Relaxed structures: Rh2PdZn3

Films of Rh2PdZn3 were cut with (110) or (101) faces. Each has the bulk's composition, and bare surfaces. Indices refer to the conventional cell of the ordered crystal (P4/mmm). On the cubic axes of the simpler crystal in which Rh and Pd aren't told apart, (110) is of the type {110} and (101) is of the type {310}. The in-plane lattice was held at the bulk's, and all atoms relaxed.

The (110) surface of Rh2PdZn3 (P4/mmm), 8.4 Å film, relaxed in r2SCAN:
24
Lattice="8.9755 0 0 0 4.2449 0 0 0 19.3361" pbc="T T F"
Zn 1.555 0 6.424
Zn 4.488 0 6.444
Zn 7.42 0 6.424
Pd 0 2.122 6.565
Rh 3.028 2.122 6.58
Rh 5.947 2.122 6.58
Pd 0 0 8.583
Rh 2.983 0 8.591
Rh 5.993 0 8.591
Zn 1.539 2.122 8.631
Zn 7.436 2.122 8.631
Zn 4.488 2.122 8.661
Zn 1.539 0 10.705
Zn 4.488 0 10.675
Zn 7.436 0 10.705
Rh 2.983 2.122 10.746
Rh 5.993 2.122 10.746
Pd 0 2.122 10.753
Pd 0 0 12.771
Rh 3.028 0 12.756
Rh 5.947 0 12.756
Zn 1.555 2.122 12.912
Zn 4.488 2.122 12.892
Zn 7.42 2.122 12.912

The (110) surface of Rh2PdZn3 (P4/mmm), 8.4 Å film, relaxed in PBEsol:
24
Lattice="8.9365 0 0 0 4.2257 0 0 0 19.3361" pbc="T T F"
Zn 1.541 0 6.414
Zn 4.468 0 6.431
Zn 7.396 0 6.414
Pd 0 2.113 6.588
Rh 3.016 2.113 6.61
Rh 5.921 2.113 6.61
Pd 0 0 8.574
Rh 2.97 0 8.579
Rh 5.967 0 8.579
Zn 1.525 2.113 8.652
Zn 4.468 2.113 8.683
Zn 7.411 2.113 8.652
Zn 1.525 0 10.684
Zn 4.468 0 10.653
Zn 7.411 0 10.684
Pd 0 2.113 10.762
Rh 2.97 2.113 10.757
Rh 5.967 2.113 10.757
Pd 0 0 12.748
Rh 3.016 0 12.726
Rh 5.921 0 12.726
Zn 1.541 2.113 12.922
Zn 4.468 2.113 12.905
Zn 7.396 2.113 12.922

The (101) surface of Rh2PdZn3 (P4/mmm), 11.3 Å film, relaxed in r2SCAN:
24
Lattice="9.4641 0 0 0 3.0016 0 0 0 23.392" pbc="T T F"
Zn 0.891 1.501 6.616
Rh 5.677 0 6.692
Zn 3.746 1.501 7.333
Pd 8.477 0 7.431
Rh 1.921 0 8.313
Zn 6.624 1.501 8.45
Rh 4.694 0 9.282
Zn 0.047 1.501 9.335
Pd 7.588 0 10.332
Zn 2.824 1.501 10.258
Rh 0.953 0 11.232
Zn 5.59 1.501 11.165
Rh 3.763 0 12.16
Zn 8.591 1.501 12.227
Pd 6.592 0 13.06
Zn 1.892 1.501 13.134
Rh 0.023 0 14.11
Zn 4.67 1.501 14.057
Zn 7.557 1.501 14.942
Rh 2.795 0 15.079
Pd 5.704 0 15.961
Zn 0.971 1.501 16.059
Rh 8.504 0 16.7
Zn 3.826 1.501 16.776

The (101) surface of Rh2PdZn3 (P4/mmm), 11.3 Å film, relaxed in PBEsol:
24
Lattice="9.4228 0 0 0 2.988 0 0 0 23.392" pbc="T T F"
Zn 0.882 1.494 6.63
Rh 5.666 0 6.728
Zn 3.715 1.494 7.323
Pd 8.435 0 7.451
Rh 1.912 0 8.335
Zn 6.609 1.494 8.485
Rh 4.665 0 9.274
Zn 0.041 1.494 9.343
Zn 2.811 1.494 10.264
Pd 7.565 0 10.351
Rh 0.948 0 11.238
Zn 5.567 1.494 11.152
Rh 3.748 0 12.154
Zn 8.552 1.494 12.24
Pd 6.553 0 13.041
Zn 1.885 1.494 13.128
Zn 4.655 1.494 14.049
Rh 0.031 0 14.118
Zn 7.51 1.494 14.907
Rh 2.784 0 15.057
Pd 5.683 0 15.941
Zn 0.981 1.494 16.069
Rh 8.453 0 16.664
Zn 3.814 1.494 16.762
